Orthorhombic ZnBiTe from first principles

This crystal was built from NiBiTe (Pmn21) by replacing Ni by Zn.

Structure relaxed by r2SCAN in our DFT code. Relaxed separately: PBEsol (our DFT code), the machine-learned potential SevenNet-0 and r2SCAN+rVV10 (our DFT code).

Computing times, on virtual CPUs of a shared AMD EPYC server
Method | k-points | One run
r2SCAN (our DFT code) | 9×7×6 | 98 s on 1 CPU
PBEsol (our DFT code) | 9×7×6 | 62 s on 1 CPU
r2SCAN+rVV10 (our DFT code) | 9×7×6 | 62 s on 1 CPU
SevenNet-0 | n/a | under 1 s on 1 CPU
One run is the wall time to compute the 6-atom cell from scratch, at fixed geometry with those k-points, plus any analysis of its bands, orbitals and charges, which differs between methods.

The density of states is a broadened average over interpolated bands, and can be 20% or more from the value at the Fermi level itself.

Orthorhombic, Pmn21 (No. 31), with a = 3.991 Å, b = 6.010 Å, c = 6.996 Å
Zn 2a (0, 0.291, 0.349)
Te 2a (0, 0.424, 0.735)
Bi 2a (0, 0.045, 0.995)

Property | Method and value
Formation energy (eV/atom) | r2SCAN gives −0.045, PBEsol gives −0.016, SevenNet-0 gives −0.077, r2SCAN+rVV10 gives −0.048
Volume per atom (Å³) | r2SCAN gives 27.97, PBEsol gives 26.87, SevenNet-0 gives 28.86, r2SCAN+rVV10 gives 27.40
Bulk modulus (GPa) | PBEsol gives 50
Density of states at E_F (states/eV per atom) | r2SCAN gives 0.35, PBEsol gives 0.35, r2SCAN+rVV10 gives 0.34
Highest phonon at Γ (cm⁻¹) | r2SCAN gives 146, PBEsol gives 148, SevenNet-0 gives 117

It has no band gap in r2SCAN, and the states at the Fermi level are mainly Bi p and Te p. With 12×9×7 k-points in place of 9×7×6, r2SCAN gives a density of states at E_F of 0.38 states/eV per atom. BEEF-vdW in the program VASP has no result, as it relaxes the crystal to another structure. The hybrid HSE06 in our DFT code has no result, as its relaxation didn't settle in 14 steps.

At 0 K, r2SCAN finds no imaginary vibration at the zone centre, though SevenNet-0 finds a vibration that is very soft or unstable.